Crystal record: Sr2PdPtPb6 (Amm2)

Sr2PdPtPb6 was derived from SrPdSn3 (I4mm) by replacing 50% of the Pd by Pt in an ordered pattern, then replacing Sn by Pb.

How was it computed?
The geometry is from r2SCAN (500 eV cutoff) under symmetry constraints. Values from PBEsol and the machine-learned potential PET-OMAD-S follow a separate relaxation.

Computing times, on virtual CPUs of a shared Intel Xeon server
Method | k-points | One run
r2SCAN | 5×5×4 | 3.6 min on 2 CPUs
PBEsol | 5×5×4 | 4.5 min on 2 CPUs
r2SCAN+SOC | 5×5×4 | 8.6 min on 2 CPUs
HSE06 | 5×5×4 | 2.8 min on 8 CPUs
PET-OMAD-S | n/a | under 1 s on 1 CPU
One run is the wall time to compute the 10-atom cell from scratch, at fixed geometry with those k-points, plus any analysis of its bands, orbitals and charges, which differs between methods.

The density of states is a broadened average over interpolated bands, and can be 20% or more from the value at the Fermi level itself.

Where are the atoms?
{"space_group": "Amm2 (No. 38)", "abc_angstrom": [7.106, 7.085, 11.65], "angles": [90, 90, 90], "sites": [["Sr", "2a", 0, 0, 0.0069], ["Sr", "2b", 0.5, 0, 0.5032], ["Pt", "2a", 0, 0, 0.3554], ["Pd", "2b", 0.5, 0, 0.8578], ["Pb", "2b", 0.5, 0, 0.0863], ["Pb", "2a", 0, 0, 0.5849], ["Pb", "8f", 0.2502, 0.2502, 0.2559]]}

What does the calculation predict?
Method | Formation energy (eV/atom) | Volume per atom (Å³) | Density of states at E_F (states/eV per atom) | Highest phonon at Γ (cm⁻¹)
r2SCAN | −0.470 | 29.33 | 0.39 | 161
PBEsol | −0.379 | 28.62 | 0.40 | 168
PET-OMAD-S | −0.368 | 28.72 | n/a | 162

It has no band gap in r2SCAN. It has none in HSE06 either.

What is known of its stability?
At 0 K, PBEsol finds a vibration that is very soft or unstable.